Relaxed structures: Nb2MoWPt2Al10

Hydrostatic pressure was applied to Nb2MoWPt2Al10. The atoms and the lattice relaxed at each pressure.

Nb2MoWPt2Al10 (Fmm2), at 2.5 GPa, relaxed in r2SCAN (VASP):
{"group": "Fmm2", "cell": {"a": 7.378, "b": 7.523, "c": 17.343}, "sites": [["Al", "4a", 0, 0, 0.2617], ["Al", "4a", 0, 0, 0.7618], ["Al", "8b", 0.25, 0.25, 0.4897], ["Al", "8c", 0, 0.2495, 0.1228], ["Al", "8d", 0.249, 0, 0.3769], ["Al", "8d", 0.2498, 0, 0.6221], ["Mo", "4a", 0, 0, 0.5055], ["Nb", "8b", 0.25, 0.25, 0.2447], ["Pt", "8c", 0, 0.2492, 0.8767], ["W", "4a", 0, 0, 0.0054]]}

Nb2MoWPt2Al10 (Fmm2), at 2.5 GPa, relaxed in PBEsol (VASP):
{"group": "Fmm2", "cell": {"a": 7.371, "b": 7.512, "c": 17.269}, "sites": [["Al", "4a", 0, 0, 0.2612], ["Al", "4a", 0, 0, 0.7615], ["Al", "8b", 0.25, 0.25, 0.4899], ["Al", "8c", 0, 0.2497, 0.1229], ["Al", "8d", 0.2487, 0, 0.3767], ["Al", "8d", 0.2498, 0, 0.6224], ["Mo", "4a", 0, 0, 0.5051], ["Nb", "8b", 0.25, 0.25, 0.2451], ["Pt", "8c", 0, 0.2491, 0.8767], ["W", "4a", 0, 0, 0.0049]]}

Nb2MoWPt2Al10 (Fmm2), at 5 GPa, relaxed in r2SCAN (VASP):
{"group": "Fmm2", "cell": {"a": 7.345, "b": 7.491, "c": 17.25}, "sites": [["Al", "4a", 0, 0, 0.2611], ["Al", "4a", 0, 0, 0.7613], ["Al", "8b", 0.25, 0.25, 0.4901], ["Al", "8c", 0, 0.2495, 0.1229], ["Al", "8d", 0.249, 0, 0.3768], ["Al", "8d", 0.2497, 0, 0.6223], ["Mo", "4a", 0, 0, 0.5055], ["Nb", "8b", 0.25, 0.25, 0.2447], ["Pt", "8c", 0, 0.2492, 0.8766], ["W", "4a", 0, 0, 0.0054]]}

Nb2MoWPt2Al10 (Fmm2), at 5 GPa, relaxed in PBEsol (VASP):
{"group": "Fmm2", "cell": {"a": 7.338, "b": 7.479, "c": 17.176}, "sites": [["Al", "4a", 0, 0, 0.2607], ["Al", "4a", 0, 0, 0.761], ["Al", "8b", 0.25, 0.25, 0.4902], ["Al", "8c", 0, 0.2497, 0.123], ["Al", "8d", 0.2487, 0, 0.3766], ["Al", "8d", 0.2498, 0, 0.6225], ["Mo", "4a", 0, 0, 0.5051], ["Nb", "8b", 0.25, 0.25, 0.2451], ["Pt", "8c", 0, 0.2491, 0.8766], ["W", "4a", 0, 0, 0.0049]]}

Nb2MoWPt2Al10 (Fmm2), at 7.5 GPa, relaxed in r2SCAN (VASP):
{"group": "Fmm2", "cell": {"a": 7.314, "b": 7.46, "c": 17.163}, "sites": [["Al", "4a", 0, 0, 0.2607], ["Al", "4a", 0, 0, 0.7608], ["Al", "8b", 0.25, 0.25, 0.4905], ["Al", "8c", 0, 0.2495, 0.1229], ["Al", "8d", 0.2489, 0, 0.3767], ["Al", "8d", 0.2497, 0, 0.6224], ["Mo", "4a", 0, 0, 0.5054], ["Nb", "8b", 0.25, 0.25, 0.2447], ["Pt", "8c", 0, 0.2492, 0.8766], ["W", "4a", 0, 0, 0.0053]]}

Nb2MoWPt2Al10 (Fmm2), at 7.5 GPa, relaxed in PBEsol (VASP):
{"group": "Fmm2", "cell": {"a": 7.307, "b": 7.448, "c": 17.089}, "sites": [["Al", "4a", 0, 0, 0.2603], ["Al", "4a", 0, 0, 0.7606], ["Al", "8b", 0.25, 0.25, 0.4906], ["Al", "8c", 0, 0.2497, 0.1231], ["Al", "8d", 0.2487, 0, 0.3765], ["Al", "8d", 0.2497, 0, 0.6226], ["Mo", "4a", 0, 0, 0.5051], ["Nb", "8b", 0.25, 0.25, 0.2451], ["Pt", "8c", 0, 0.2491, 0.8766], ["W", "4a", 0, 0, 0.0049]]}

Nb2MoWPt2Al10 (Fmm2), at 10 GPa, relaxed in r2SCAN (VASP):
{"group": "Fmm2", "cell": {"a": 7.285, "b": 7.431, "c": 17.081}, "sites": [["Al", "4a", 0, 0, 0.2602], ["Al", "4a", 0, 0, 0.7604], ["Al", "8b", 0.25, 0.25, 0.4908], ["Al", "8c", 0, 0.2495, 0.123], ["Al", "8d", 0.2489, 0, 0.3767], ["Al", "8d", 0.2497, 0, 0.6225], ["Mo", "4a", 0, 0, 0.5054], ["Nb", "8b", 0.25, 0.25, 0.2447], ["Pt", "8c", 0, 0.2492, 0.8766], ["W", "4a", 0, 0, 0.0053]]}

Nb2MoWPt2Al10 (Fmm2), at 10 GPa, relaxed in PBEsol (VASP):
{"group": "Fmm2", "cell": {"a": 7.277, "b": 7.419, "c": 17.008}, "sites": [["Al", "4a", 0, 0, 0.2599], ["Al", "4a", 0, 0, 0.7602], ["Al", "8b", 0.25, 0.25, 0.491], ["Al", "8c", 0, 0.2497, 0.1231], ["Al", "8d", 0.2487, 0, 0.3765], ["Al", "8d", 0.2497, 0, 0.6227], ["Mo", "4a", 0, 0, 0.505], ["Nb", "8b", 0.25, 0.25, 0.2451], ["Pt", "8c", 0, 0.2491, 0.8766], ["W", "4a", 0, 0, 0.0049]]}
